Trigonal CaSi2Ge2 from first principles

This crystal was derived from CaAl2Ge2 (P-3m1) by replacing Al by Si.

Structure relaxed by PBEsol in a DFT program. Relaxed separately: the machine-learned potential MACE-MPA-0.

Computing times, on virtual CPUs of a shared Intel Xeon (Granite Rapids) server
Method | k-points | One run
PBEsol | 10×10×5 | 12 s on 1 CPU
MACE-MPA-0 | n/a | under 1 s on 1 CPU
One run is the wall time to compute the 5-atom cell from scratch, at fixed geometry with those k-points, plus any analysis of its bands, orbitals and charges, which differs between methods.

PBEsol: This metal's shear constants change too much with the k-mesh or smearing to give. The plasma energy is the unscreened one, from the bands' slopes on the Fermi surface, which was sampled on a fine grid of its own, and not on the k-mesh. It is not the plasmon's energy, which is shifted by transitions between bands. Among metals that have been measured, Drude fits to optical data mostly come within 10% of such values for simple and noble metals. They are up to about 40% lower for transition metals and their compounds, and lower still for strongly correlated ones. The mean over directions is a root mean square. The resistivity is only the part that phonons cause in a perfect, ordered crystal, by the Boltzmann equation with harmonic phonons and no thermal expansion. In tests, half of 39 compounds measured 1.2 to 2 times PBEsol's, in part from their defects. A third measured more, carbides often several times as much, and a few somewhat less. The mean over directions is the inverse of the mean conductivity, and is near a polycrystal's value.

The crystal is trigonal (P-3m1). Its primitive cell in extended XYZ format, in Å:
5
Lattice="4.3245 0 0 -2.1623 3.7451 0 0 0 6.3931" pbc="T T T"
Si 2.162 1.248 1.738
Si 0 2.497 4.655
Ca 0 0 0
Ge 0 2.497 2.191
Ge 2.162 1.248 4.202

Method | Formation energy (eV/atom) | Volume per atom (Å³) | Resistivity from phonons at 300 K (mean over directions), in μΩ cm | Drude plasma energy (mean over directions), in eV
PBEsol | −0.151 | 20.71 | 20.0 | 4.55
MACE-MPA-0 | −0.089 | 21.18 | n/a | n/a

It has no band gap in PBEsol.

At 0 K, PBEsol finds no imaginary vibration in a supercell of 90 atoms.